Relaxed structures: IrNi5Zn4

Films of IrNi5Zn4 with (101) faces were cut to different thicknesses. Each has the bulk's composition, and bare surfaces. Indices refer to the conventional cell of the ordered crystal (P4/mmm). On the tetragonal axes of the simpler crystal in which Zn and Ir aren't told apart, (101) is of the type {501}. The in-plane lattice was held at the bulk's, and all atoms relaxed.

The (101) surface of IrNi5Zn4 (P4/mmm), 5.2 Å film, relaxed in r2SCAN:
20
Lattice="16.957 0 0 0 2.6479 0 0 0 17.6935" pbc="T T F"
Ni 10.263 0 6.63
Zn 1.485 1.324 6.561
Zn 4.456 1.324 6.796
Ni 12.762 0 7.158
Ir 8.511 1.324 7.726
Ni 16.88 0 7.808
Ni 6.303 0 7.904
Zn 14.7 1.324 8.034
Ni 2.764 0 8.114
Zn 11.155 1.324 8.407
Zn 4.58 1.324 9.286
Ni 12.971 0 9.579
Zn 1.035 1.324 9.66
Ni 9.432 0 9.79
Ni 15.813 0 9.885
Ir 7.224 1.324 9.968
Ni 2.974 0 10.536
Zn 11.279 1.324 10.897
Ni 5.472 0 11.064
Zn 14.25 1.324 11.133

The (101) surface of IrNi5Zn4 (P4/mmm), 5.2 Å film, relaxed in PBEsol:
20
Lattice="16.9922 0 0 0 2.6335 0 0 0 17.6935" pbc="T T F"
Ni 10.286 0 6.646
Zn 1.484 1.317 6.563
Zn 4.464 1.317 6.791
Ni 12.776 0 7.172
Ir 8.528 1.317 7.734
Ni 16.906 0 7.808
Ni 6.327 0 7.893
Zn 14.725 1.317 8.042
Ni 2.769 0 8.113
Zn 11.169 1.317 8.428
Zn 4.598 1.317 9.265
Ni 12.999 0 9.58
Zn 1.043 1.317 9.651
Ni 9.441 0 9.801
Ni 15.854 0 9.885
Ir 7.24 1.317 9.96
Ni 2.992 0 10.522
Zn 11.304 1.317 10.902
Ni 5.481 0 11.047
Zn 14.284 1.317 11.13

The (101) surface of IrNi5Zn4 (P4/mmm), 7.8 Å film, relaxed in r2SCAN:
30
Lattice="16.957 0 0 0 2.6479 0 0 0 20.2952" pbc="T T F"
Ni 9.38 0 6.476
Ni 13.361 0 6.849
Zn 1.847 1.324 6.792
Zn 4.905 1.324 7.194
Zn 11.315 1.324 7.356
Ir 7.561 1.324 7.524
Ni 0.114 0 7.821
Zn 15.008 1.324 8.183
Ni 3.157 0 8.371
Ni 9.422 0 8.814
Ni 5.825 0 9.012
Ni 12.933 0 9.067
Zn 1.26 1.324 9.514
Ni 16.142 0 10.148
Ir 7.664 1.324 10.148
Zn 11.159 1.324 10.066
Zn 4.169 1.324 10.229
Zn 14.068 1.324 10.781
Ni 2.395 0 11.228
Ni 9.503 0 11.284
Ni 5.906 0 11.481
Ni 12.171 0 11.925
Zn 0.32 1.324 12.112
Ni 15.214 0 12.474
Ir 7.767 1.324 12.771
Zn 4.012 1.324 12.939
Zn 10.423 1.324 13.101
Ni 1.967 0 13.447
Zn 13.48 1.324 13.503
Ni 5.948 0 13.819

The (101) surface of IrNi5Zn4 (P4/mmm), 7.8 Å film, relaxed in PBEsol:
30
Lattice="16.9922 0 0 0 2.6335 0 0 0 20.2952" pbc="T T F"
Ni 9.388 0 6.48
Zn 1.844 1.317 6.827
Ni 13.365 0 6.867
Zn 4.914 1.317 7.195
Zn 11.322 1.317 7.371
Ir 7.574 1.317 7.532
Ni 0.083 0 7.825
Zn 15.015 1.317 8.197
Ni 3.176 0 8.393
Ni 9.427 0 8.818
Ni 5.847 0 9.009
Ni 12.949 0 9.089
Zn 1.256 1.317 9.506
Ni 16.176 0 10.148
Ir 7.68 1.317 10.148
Zn 11.162 1.317 10.059
Zn 4.198 1.317 10.236
Zn 14.104 1.317 10.789
Ni 2.411 0 11.206
Ni 9.513 0 11.286
Ni 5.932 0 11.477
Ni 12.184 0 11.902
Zn 0.345 1.317 12.098
Ni 15.277 0 12.47
Ir 7.785 1.317 12.763
Zn 4.037 1.317 12.924
Zn 10.445 1.317 13.101
Ni 1.995 0 13.428
Zn 13.515 1.317 13.468
Ni 5.972 0 13.816

The (101) surface of IrNi5Zn4 (P4/mmm), 10.4 Å film, relaxed in r2SCAN:
40
Lattice="16.957 0 0 0 2.6479 0 0 0 22.8969" pbc="T T F"
Ni 9.542 0 6.622
Zn 1.758 1.324 6.569
Zn 5.068 1.324 6.968
Ni 13.341 0 7.065
Ir 7.645 1.324 7.48
Ni 0.069 0 7.689
Zn 11.358 1.324 7.666
Ni 3.237 0 7.988
Zn 15.016 1.324 8.298
Ni 5.836 0 8.877
Ni 9.363 0 8.985
Ni 12.993 0 9.35
Zn 1.39 1.324 9.26
Zn 4.073 1.324 9.921
Ni 16.361 0 10.086
Ir 7.545 1.324 10.171
Zn 11.063 1.324 10.293
Zn 14.461 1.324 10.956
Ni 2.366 0 11.088
Ni 5.64 0 11.377
Ni 9.281 0 11.52
Ni 12.554 0 11.809
Zn 0.46 1.324 11.941
Zn 3.858 1.324 12.604
Ir 7.376 1.324 12.726
Ni 15.516 0 12.811
Zn 10.848 1.324 12.976
Ni 1.927 0 13.547
Zn 13.53 1.324 13.637
Ni 5.558 0 13.912
Ni 9.084 0 14.02
Zn 16.862 1.324 14.599
Ni 11.684 0 14.909
Ni 14.852 0 15.208
Zn 3.563 1.324 15.231
Ir 7.275 1.324 15.417
Ni 1.579 0 15.832
Zn 9.853 1.324 15.929
Ni 5.379 0 16.274
Zn 13.163 1.324 16.328

The (101) surface of IrNi5Zn4 (P4/mmm), 10.4 Å film, relaxed in PBEsol:
40
Lattice="16.9922 0 0 0 2.6335 0 0 0 22.8969" pbc="T T F"
Ni 9.555 0 6.637
Zn 1.752 1.317 6.604
Zn 5.091 1.317 6.966
Ni 13.351 0 7.079
Ir 7.664 1.317 7.502
Ni 0.043 0 7.707
Zn 11.37 1.317 7.685
Ni 3.261 0 7.996
Zn 15.026 1.317 8.314
Ni 5.849 0 8.882
Ni 9.38 0 8.998
Zn 1.394 1.317 9.262
Ni 13.009 0 9.364
Zn 4.082 1.317 9.928
Ni 16.39 0 10.091
Ir 7.558 1.317 10.174
Zn 11.08 1.317 10.303
Zn 14.487 1.317 10.959
Ni 2.371 0 11.087
Ni 5.663 0 11.375
Ni 9.288 0 11.522
Ni 12.58 0 11.81
Zn 0.465 1.317 11.938
Zn 3.872 1.317 12.594
Ir 7.394 1.317 12.723
Ni 15.553 0 12.805
Zn 10.869 1.317 12.968
Ni 1.942 0 13.533
Zn 13.557 1.317 13.635
Ni 5.572 0 13.899
Ni 9.102 0 14.014
Zn 16.918 1.317 14.583
Ni 11.69 0 14.901
Ni 14.909 0 15.19
Zn 3.582 1.317 15.212
Ir 7.288 1.317 15.395
Ni 1.6 0 15.817
Zn 9.86 1.317 15.93
Ni 5.397 0 16.26
Zn 13.2 1.317 16.293
